Computed properties of In5Al2N5Sb2 (R3m)

This crystal was modelled from In5Al2As5Sb2 (R3m; itself made from InAs by substitution) by replacing As by N.

Structure relaxed by r2SCAN in the program VASP. Relaxed separately: PBEsol (VASP) and the machine-learned potential PET-OMat-S.

Computing times, on virtual CPUs of a shared Intel Xeon server
Method | k-points | One run
r2SCAN (VASP) | 9×9×9 | 4.5 min on 16 CPUs
PBEsol (VASP) | 9×9×9 | 4.2 min on 8 CPUs
TPSS (VASP) | 9×9×9 | 20 min on 12 CPUs
PET-OMat-S | n/a | under 1 s on 1 CPU
One run is the wall time to compute the 14-atom cell from scratch, at fixed geometry with those k-points, plus any analysis of its bands, orbitals and charges, which differs between methods.

An atom moved by 1.3 Å as the cell relaxed, so its bonds may not be those that it was built with. The cell's proportions changed by 27% as it relaxed. A machine-learned potential finds that this structure, once disturbed, distorts and gains at least 10 meV per atom. The density of states is a broadened average over interpolated bands, and can be 20% or more from the value at the Fermi level itself.

Trigonal, R3m (No. 160, hexagonal axes), with a = 3.480 Å, c = 74.696 Å
Al 3a (0, 0, 0.1109), 3a (0, 0, 0.5409)
N 3a (0, 0, 0.7319), 3a (0, 0, 0.4382), 3a (0, 0, 0.1364), 3a (0, 0, 0.5651), 3a (0, 0, 0.2713)
In 3a (0, 0, 0.7018), 3a (0, 0, 0.4081), 3a (0, 0, 0.8126), 3a (0, 0, 0.2433), 3a (0, 0, 0.9497)
Sb 3a (0, 0, 0.9876), 3a (0, 0, 0.8521)

At 0 K, PET-OMat-S finds it unstable against strain.

Method | Formation energy (eV/atom) | Volume per atom (Å³) | Density of states within 0.4 eV of E_F (states/eV per atom)
r2SCAN | −0.161 | 18.66 | 0.17
PBEsol | −0.092 | 18.07 | 0.23
PET-OMat-S | −0.061 | 18.84 | n/a

It has no band gap in r2SCAN.